Relaxed structures: Ag9InSnSb

A uniaxial stress strained Ag9InSnSb along [110]. Positive strain is tensile. The atoms and the rest of the lattice relaxed, so that the only stress is the imposed one.

Ag9InSnSb (P4mm), +0.8% uniaxial strain along [110], relaxed in PBE (VASP):
{"group": "Cmm2", "cell": {"a": 5.974, "b": 6.041, "c": 12.948}, "sites": [["Ag", "2b", 0, 0.5, 0.3361], ["Ag", "2b", 0, 0.5, 0.6667], ["Ag", "2b", 0, 0.5, 0.9977], ["Ag", "4c", 0.25, 0.25, 0.1647], ["Ag", "4c", 0.25, 0.25, 0.5039], ["Ag", "4c", 0.25, 0.25, 0.8313], ["In", "2a", 0, 0, 0.6673], ["Sb", "2a", 0, 0, 0.3334], ["Sn", "2a", 0, 0, 0.9989]]}

Ag9InSnSb (P4mm), +1.6% uniaxial strain along [110], relaxed in PBE (VASP):
{"group": "Cmm2", "cell": {"a": 5.962, "b": 6.089, "c": 12.907}, "sites": [["Ag", "2b", 0, 0.5, 0.336], ["Ag", "2b", 0, 0.5, 0.6667], ["Ag", "2b", 0, 0.5, 0.9978], ["Ag", "4c", 0.25, 0.25, 0.1648], ["Ag", "4c", 0.25, 0.25, 0.5039], ["Ag", "4c", 0.25, 0.25, 0.8313], ["In", "2a", 0, 0, 0.6673], ["Sb", "2a", 0, 0, 0.3334], ["Sn", "2a", 0, 0, 0.999]]}

Ag9InSnSb (P4mm), +2.4% uniaxial strain along [110], relaxed in PBE (VASP):
{"group": "Cmm2", "cell": {"a": 5.947, "b": 6.137, "c": 12.866}, "sites": [["Ag", "2b", 0, 0.5, 0.336], ["Ag", "2b", 0, 0.5, 0.6666], ["Ag", "2b", 0, 0.5, 0.9979], ["Ag", "4c", 0.25, 0.25, 0.1648], ["Ag", "4c", 0.25, 0.25, 0.5038], ["Ag", "4c", 0.25, 0.25, 0.8313], ["In", "2a", 0, 0, 0.6673], ["Sb", "2a", 0, 0, 0.3334], ["Sn", "2a", 0, 0, 0.999]]}

Ag9InSnSb (P4mm), +2.4% uniaxial strain along [110], other dimensions held, relaxed in PBE (VASP):
{"group": "Cmm2", "cell": {"a": 5.993, "b": 6.137, "c": 12.978}, "sites": [["Ag", "2b", 0, 0.5, 0.3363], ["Ag", "2b", 0, 0.5, 0.6665], ["Ag", "2b", 0, 0.5, 0.9978], ["Ag", "4c", 0.25, 0.25, 0.1648], ["Ag", "4c", 0.25, 0.25, 0.504], ["Ag", "4c", 0.25, 0.25, 0.8312], ["In", "2a", 0, 0, 0.6673], ["Sb", "2a", 0, 0, 0.3332], ["Sn", "2a", 0, 0, 0.999]]}
